Relaxed structures: W3MoS8

One point defect at a time was put into W3MoS8: S vacancy (site 4 of 4); W vacancy (site 1 of 2). The perfect cell has 24 atoms. Its lattice was held, and the atoms relaxed.

W3MoS8 (started in Imm2), relaxed in vdW-DF-cx (SIESTA):
{"group": "Cm", "cell": {"a": 6.326, "b": 24.461, "c": 3.163, "beta": 120.0}, "sites": [["Mo", "2a", 0.1676, 0, 0.6679], ["S", "4b", 0.1667, 0.3148, 0.6665], ["S", "4b", 0.1668, 0.1852, 0.6665], ["S", "4b", 0.3331, 0.4354, 0.3333], ["S", "4b", 0.3334, 0.0647, 0.3337], ["W", "2a", 0.1655, 0.5, 0.6657], ["W", "4b", 0.3334, 0.25, 0.3332]]}

A neutral S vacancy (site 4 of 4) in W3MoS8 (Imm2), 24-atom cell, relaxed in PBE+D3(BJ) (VASP):
23
Lattice="-6.3053 0 0 -3.1526 0 5.4609 1.5763 12.1124 2.7304" pbc="T T T"
S -4.704 1.55 0.888
S -1.601 1.55 0.888
S -3.152 4.489 1.823
S -0.001 4.488 1.823
S -3.156 7.641 1.82
S 0.003 7.641 1.82
W -3.152 0.002 1.856
S -3.153 1.559 3.64
W -6.306 6.066 3.642
W -3.153 6.066 3.642
S -6.305 1.545 3.673
S -3.156 10.545 3.652
S 0.004 10.544 3.652
S -4.729 4.491 4.552
S -1.577 4.489 4.551
S -4.729 7.641 4.553
S -1.576 7.641 4.556
W -4.729 12.104 4.559
W -7.882 6.062 6.372
W -4.729 6.066 6.373
S -4.729 10.536 6.356
Mo -6.335 12.101 7.253
Mo -3.122 12.101 7.253

A neutral S vacancy (site 4 of 4) in W3MoS8 (Imm2), 24-atom cell, relaxed in vdW-DF-cx (SIESTA):
23
Lattice="-6.326 0 0 -3.163 0 5.4788 1.5815 12.2306 2.7394" pbc="T T T"
S -4.72 1.563 0.893
S -1.607 1.563 0.893
S -3.162 4.535 1.827
S -0.001 4.535 1.827
S -3.166 7.707 1.825
S 0.003 7.706 1.825
W -3.163 0.006 1.866
S -6.326 1.56 3.686
S -3.163 1.577 3.652
W -6.326 6.122 3.653
W -3.162 6.122 3.653
S -3.167 10.657 3.666
S 0.003 10.657 3.667
S -4.744 4.537 4.566
S -1.581 4.535 4.565
S -4.744 7.707 4.566
S -1.581 7.706 4.569
W -4.745 12.226 4.576
W -7.907 6.119 6.392
W -4.744 6.122 6.392
S -4.745 10.647 6.377
Mo -6.359 12.222 7.275
Mo -3.131 12.222 7.275

A neutral W vacancy (site 1 of 2) in W3MoS8 (Imm2), 24-atom cell, spin-polarized, relaxed in PBE+D3(BJ) (VASP):
23
Lattice="-6.3053 0 0 -3.1526 0 5.4609 1.5763 12.1124 2.7304" pbc="T T T"
S -4.728 1.542 0.913
S -1.577 1.543 0.913
W -6.305 0 1.779
S -3.153 4.481 1.819
S 0 4.48 1.819
S -3.153 7.632 1.819
S 0 7.632 1.819
S -6.305 1.544 3.638
W -6.305 6.058 3.639
W -3.153 6.056 3.639
S -3.151 10.57 3.643
S 0 10.57 3.644
S -3.153 1.548 3.652
S -4.729 4.48 4.549
S -1.577 4.48 4.549
S -4.729 7.632 4.55
S -1.577 7.631 4.55
Mo -7.917 0 4.561
Mo -4.693 0 4.561
W -7.882 6.056 6.37
W -4.729 6.055 6.37
S -4.729 10.569 6.369
S -1.576 10.565 6.383

A neutral W vacancy (site 1 of 2) in W3MoS8 (Imm2), 24-atom cell, spin-polarized, relaxed in vdW-DF-cx (SIESTA):
23
Lattice="-6.326 0 0 -3.163 0 5.4788 1.5815 12.2306 2.7394" pbc="T T T"
S -4.745 1.553 0.92
S -1.581 1.553 0.921
W -6.326 0 1.789
S -3.163 4.531 1.823
S 0 4.529 1.823
S -3.163 7.701 1.823
S 0 7.702 1.822
W -6.326 6.117 3.649
W -3.163 6.115 3.649
S -6.326 1.553 3.653
S -3.163 1.559 3.662
S -3.164 10.678 3.66
S 0.001 10.678 3.66
Mo -7.944 0 4.579
Mo -4.708 0 4.579
S -4.745 4.529 4.562
S -1.581 4.529 4.562
S -4.744 7.702 4.562
S -1.582 7.7 4.562
W -7.908 6.115 6.388
W -4.744 6.114 6.388
S -4.745 10.677 6.393
S -1.582 10.671 6.402
